Relaxed structures: Ag2TeS2Se

In Ag2TeS2Se, one Se atom in 4 was replaced by P, As or Sb. All runs used one cell of 24 atoms, in which the atoms and the lattice relaxed.

Ag2TeS2Se (Cmc21), relaxed in r2SCAN:
{"group": "Cmc2_1", "cell": {"a": 11.422, "b": 8.648, "c": 6.523}, "sites": [["Ag", "8b", 0.1705, 0.1463, 0.496], ["S", "8b", 0.176, 0.137, 0.891], ["Se", "4a", 0, 0.3138, 0.339], ["Te", "4a", 0, 0.2806, 0.9543]]}

Ag2TeS2Se (Cmc21), relaxed in r2SCAN+D4:
{"group": "Cmc2_1", "cell": {"a": 11.298, "b": 8.636, "c": 6.44}, "sites": [["Ag", "8b", 0.1687, 0.1468, 0.4949], ["S", "8b", 0.1773, 0.1352, 0.8935], ["Se", "4a", 0, 0.3206, 0.3396], ["Te", "4a", 0, 0.2805, 0.9507]]}

P substituting for Se in Ag2TeS2Se (Cmc21), 1 in 4, relaxed in r2SCAN:
24
Lattice="0 -8.532 0.3199 5.6129 4.0062 6.4077 -5.6129 -4.5258 6.7276" pbc="T T T"
Se 0 -2.935 2.069
S 1.958 1.039 2.547
S -1.958 -7.493 2.866
Ag 1.785 -1.396 3.269
Te 0 -6.235 3.437
Ag -1.785 -9.928 3.589
S 2.106 -1.437 5.845
Se 0 -6.175 5.95
S -3.635 -5.613 6.022
S 3.635 -5.613 6.022
S -2.106 -9.969 6.165
Te 0 -2.623 6.205
Ag 2.041 0.992 6.558
Ag 3.944 -3.137 6.723
Ag -2.041 -7.54 6.878
Ag -3.944 -11.669 7.043
Se 0 -3.105 8.675
S 1.992 0.789 9.1
S -1.992 -7.743 9.42
Ag 1.821 -1.608 9.86
Te 0 -6.481 9.982
Ag -1.821 -10.14 10.18
P 0 -6.259 12.421
Te 0 -2.938 12.722

P substituting for Se in Ag2TeS2Se (Cmc21), 1 in 4, relaxed in PBEsol:
24
Lattice="0 -8.2949 0.2953 5.4862 3.9107 6.3384 -5.4862 -4.3842 6.6337" pbc="T T T"
Se 0 -2.95 2.026
S 1.967 0.969 2.531
S -1.967 -7.326 2.826
Ag -1.681 -1.413 3.267
Ag 1.681 -1.413 3.267
Te 0 -6.047 3.377
S 2.178 -1.342 5.756
Se 0 -5.917 5.911
S -3.497 -5.373 5.905
S 3.497 -5.373 5.905
S -2.178 -9.637 6.051
Te 0 -2.478 6.054
Ag 2.022 1.014 6.479
Ag 3.935 -3.019 6.715
Ag -2.022 -7.28 6.775
Ag -3.935 -11.314 7.01
Se 0 -3.087 8.541
S 2.001 0.752 8.964
S -2.001 -7.543 9.259
Ag 1.721 -1.583 9.746
Te 0 -6.273 9.801
Ag -1.721 -9.878 10.041
P 0 -5.954 12.255
Te 0 -2.817 12.488

P substituting for Se in Ag2TeS2Se (Cmc21), 1 in 4, relaxed in r2SCAN+D4:
24
Lattice="0 -8.4809 0.3788 5.5174 3.9351 6.3304 -5.5174 -4.5458 6.7092" pbc="T T T"
Se 0 -3.047 1.969
S 1.933 1.001 2.56
S -1.933 -7.48 2.939
Ag -1.65 -1.433 3.229
Ag 1.65 -1.433 3.229
Te 0 -6.198 3.513
S 2.098 -1.46 5.797
Se 0 -6.129 6.021
S -3.552 -5.587 6.016
S 3.552 -5.587 6.016
Te 0 -2.659 6.104
S -2.098 -9.941 6.176
Ag 2.022 0.943 6.516
Ag 3.924 -3.149 6.75
Ag -2.022 -7.538 6.895
Ag -3.924 -11.63 7.129
Se 0 -3.241 8.561
S 1.969 0.71 9.045
S -1.969 -7.771 9.424
Ag 1.71 -1.672 9.784
Te 0 -6.491 9.975
Ag -1.71 -10.153 10.163
P 0 -6.228 12.415
Te 0 -3.009 12.545

P substituting for Se in Ag2TeS2Se (Cmc21), 1 in 4, relaxed in HSE06:
24
Lattice="0 -8.6761 0.2478 5.6132 4.1308 6.4805 -5.6132 -4.5453 6.7282" pbc="T T T"
Se 0 -2.909 2.088
S 1.932 1.109 2.545
S -1.932 -7.567 2.793
Ag 1.8 -1.352 3.271
Te 0 -6.32 3.363
Ag -1.8 -10.028 3.519
Se 0 -6.236 5.858
S 2.059 -1.437 5.873
S -3.646 -5.69 6.027
S 3.646 -5.69 6.027
S -2.059 -10.114 6.121
Te 0 -2.642 6.274
Ag 1.977 1.025 6.616
Ag 3.925 -3.185 6.671
Ag -3.925 -11.861 6.918
Ag -1.977 -7.651 6.864
Se 0 -3.045 8.733
S 1.964 0.914 9.182
S -1.964 -7.762 9.43
Ag 1.839 -1.535 9.918
Te 0 -6.512 9.984
Ag -1.839 -10.211 10.166
P 0 -6.271 12.425
Te 0 -2.851 12.834

As substituting for Se in Ag2TeS2Se (Cmc21), 1 in 4, relaxed in r2SCAN:
24
Lattice="0 -8.6186 0.2569 5.6055 4.1013 6.4242 -5.6055 -4.5174 6.6811" pbc="T T T"
Se 0 -2.937 2.054
S 1.95 1.066 2.565
S -1.95 -7.552 2.822
Ag 1.764 -1.381 3.252
Te 0 -6.286 3.382
Ag -1.764 -9.999 3.509
S 2.112 -1.421 5.825
Se 0 -6.225 5.893
S -3.586 -5.61 5.98
S 3.586 -5.61 5.98
S -2.112 -10.04 6.082
Te 0 -2.604 6.218
Ag 2.052 1.01 6.523
Ag 3.871 -3.172 6.666
Ag -2.052 -7.608 6.78
Ag -3.871 -11.791 6.923
Se 0 -3.011 8.702
S 2.007 0.884 9.084
S -2.007 -7.734 9.341
Te 0 -6.48 9.815
Ag 1.866 -1.526 9.826
Ag -1.866 -10.145 10.083
As 0 -6.119 12.381
Te 0 -2.8 12.679

As substituting for Se in Ag2TeS2Se (Cmc21), 1 in 4, relaxed in PBEsol:
24
Lattice="0 -8.4115 0.2048 5.426 4.0408 6.3995 -5.426 -4.3707 6.6043" pbc="T T T"
Se 0 -2.949 2.034
S 1.958 1 2.591
S -1.958 -7.412 2.796
Te 0 -6.113 3.323
Ag -1.648 -1.396 3.288
Ag 1.648 -1.396 3.288
S 2.253 -1.303 5.751
Se 0 -5.963 5.851
S -3.429 -5.356 5.866
S 3.429 -5.356 5.866
S -2.253 -9.714 5.955
Te 0 -2.378 6.086
Ag 2.035 1.048 6.459
Ag -2.035 -7.363 6.664
Ag 3.888 -3.051 6.748
Ag -3.888 -11.462 6.952
Se 0 -2.967 8.575
S 2.025 0.857 8.963
S -2.025 -7.555 9.168
Te 0 -6.298 9.581
Ag 1.725 -1.464 9.772
Ag -1.725 -9.876 9.977
As 0 -5.835 12.164
Te 0 -2.641 12.532

As substituting for Se in Ag2TeS2Se (Cmc21), 1 in 4, relaxed in r2SCAN+D4:
24
Lattice="0 -8.5771 0.3264 5.5131 4.0271 6.3374 -5.5131 -4.55 6.6638" pbc="T T T"
Se 0 -3.045 1.967
S 1.924 1.031 2.579
S -1.924 -7.546 2.905
Ag -1.639 -1.413 3.216
Ag 1.639 -1.413 3.216
Te 0 -6.254 3.473
S 2.112 -1.457 5.777
Se 0 -6.196 5.98
S -3.512 -5.603 5.973
S 3.512 -5.603 5.973
S -2.112 -10.034 6.103
Te 0 -2.65 6.113
Ag 2.041 0.953 6.466
Ag 3.847 -3.199 6.692
Ag -2.041 -7.624 6.792
Ag -3.847 -11.776 7.019
Se 0 -3.159 8.584
S 1.989 0.796 9.017
S -1.989 -7.781 9.343
Ag 1.764 -1.594 9.737
Te 0 -6.514 9.81
Ag -1.764 -10.171 10.064
As 0 -6.128 12.375
Te 0 -2.891 12.506

As substituting for Se in Ag2TeS2Se (Cmc21), 1 in 4, relaxed in HSE06:
24
Lattice="0 -8.7317 0.195 5.6091 4.2042 6.5246 -5.6091 -4.5275 6.7196" pbc="T T T"
Se 0 -2.876 2.109
S 1.945 1.129 2.591
S -1.945 -7.603 2.786
Te 0 -6.357 3.314
Ag 1.823 -1.347 3.292
Ag -1.823 -10.078 3.487
Se 0 -6.224 5.807
S 2.083 -1.411 5.886
S -3.635 -5.678 6
S 3.635 -5.678 6
S -2.083 -10.143 6.081
Te 0 -2.587 6.296
Ag 1.963 1.053 6.604
Ag -3.879 -3.218 6.714
Ag 3.879 -3.218 6.714
Ag -1.963 -7.678 6.799
Se 0 -2.971 8.76
S 1.967 0.98 9.176
S -1.967 -7.752 9.371
Te 0 -6.494 9.877
Ag 1.835 -1.46 9.938
Ag -1.835 -10.191 10.133
As 0 -6.153 12.432
Te 0 -2.747 12.886

Sb substituting for Se in Ag2TeS2Se (Cmc21), 1 in 4, relaxed in r2SCAN:
24
Lattice="0 -8.5135 -0.3799 5.5985 4.5666 6.8548 -5.5985 -3.9469 6.4749" pbc="T T T"
Te 0 -2.395 0.06
S -2.003 -7.205 2.243
Se 0 -2.278 2.566
S 2.003 1.309 2.622
Te 0 -5.962 2.698
Ag -2.292 -9.654 2.934
Ag 2.292 -1.141 3.314
Se 0 -5.646 5.199
S -2.177 -9.472 5.506
S -3.713 -5.069 5.792
S 3.713 -5.069 5.792
S 2.177 -0.958 5.885
Ag -4.124 -11.097 6.133
Ag -2.034 -7.063 6.164
Te 0 -2.057 6.366
Ag 4.124 -2.583 6.513
Ag 2.034 1.45 6.544
S -2.006 -7.075 8.795
Te 0 -5.759 8.888
Se 0 -2.381 8.896
S 2.006 1.438 9.175
Ag -1.833 -0.926 10.117
Ag 1.833 -0.926 10.117
Sb 0 -4.744 11.539

Sb substituting for Se in Ag2TeS2Se (Cmc21), 1 in 4, relaxed in PBEsol:
24
Lattice="0 -8.3018 -0.3443 5.4805 4.4293 6.7449 -5.4805 -3.8725 6.4006" pbc="T T T"
Te 0 -2.371 0.077
S -2.061 -7.039 2.265
Se 0 -2.303 2.616
S 2.061 1.262 2.61
Te 0 -5.834 2.688
Ag -2.265 -9.434 2.883
Ag 2.265 -1.132 3.228
Se 0 -5.489 5.219
S -2.276 -9.218 5.399
S -3.614 -4.934 5.713
S 3.614 -4.934 5.713
S 2.276 -0.916 5.744
Ag -2.017 -6.89 6.115
Ag -4.027 -10.857 6.187
Te 0 -1.949 6.164
Ag 4.027 -2.555 6.531
Ag 2.017 1.412 6.459
S -2.011 -6.979 8.669
Se 0 -2.435 8.716
Te 0 -5.636 8.761
S 2.011 1.323 9.014
Ag -1.652 -0.928 10.011
Ag 1.652 -0.928 10.011
Sb 0 -4.66 11.44

Sb substituting for Se in Ag2TeS2Se (Cmc21), 1 in 4, relaxed in r2SCAN+D4:
24
Lattice="0 -8.4471 -0.4082 5.5519 4.5554 6.8188 -5.5519 -3.8917 6.4106" pbc="T T T"
Te 0 -2.396 0.086
S -2 -7.137 2.203
Te 0 -5.884 2.617
Se 0 -2.277 2.589
S 2 1.31 2.612
Ag -2.301 -9.578 2.862
Ag 2.301 -1.131 3.27
Se 0 -5.511 5.113
S -2.162 -9.364 5.423
S -3.68 -5.001 5.756
S 3.68 -5.001 5.756
S 2.162 -0.917 5.831
Ag -4.094 -10.977 6.045
Ag -1.989 -6.973 6.069
Te 0 -2.028 6.295
Ag 4.094 -2.53 6.453
Ag 1.989 1.474 6.477
S -1.993 -7.012 8.694
Te 0 -5.679 8.773
Se 0 -2.37 8.83
S 1.993 1.435 9.102
Ag -1.793 -0.901 10.07
Ag 1.793 -0.901 10.07
Sb 0 -4.628 11.407

Sb substituting for Se in Ag2TeS2Se (Cmc21), 1 in 4, relaxed in HSE06:
24
Lattice="0 -8.6471 -0.3691 5.6075 4.6283 6.883 -5.6075 -4.0188 6.5139" pbc="T T T"
Te 0 -2.422 -0.007
S -1.973 -7.306 2.272
Se 0 -2.41 2.482
S 1.973 1.341 2.641
Te 0 -6.067 2.727
Ag -2.16 -9.783 2.979
Ag 2.16 -1.136 3.348
Se 0 -5.741 5.206
S -2.102 -9.637 5.562
S -3.727 -5.188 5.806
S 3.727 -5.188 5.806
S 2.102 -0.99 5.931
Ag -4.074 -11.327 6.181
Ag -1.976 -7.186 6.249
Te 0 -2.135 6.439
Ag 4.074 -2.68 6.55
Ag 1.976 1.461 6.618
S -1.992 -7.135 8.871
Se 0 -2.413 8.94
Te 0 -5.847 9
S 1.992 1.512 9.24
Ag -1.831 -9.547 9.75
Ag 1.831 -0.9 10.119
Sb 0 -4.899 11.658
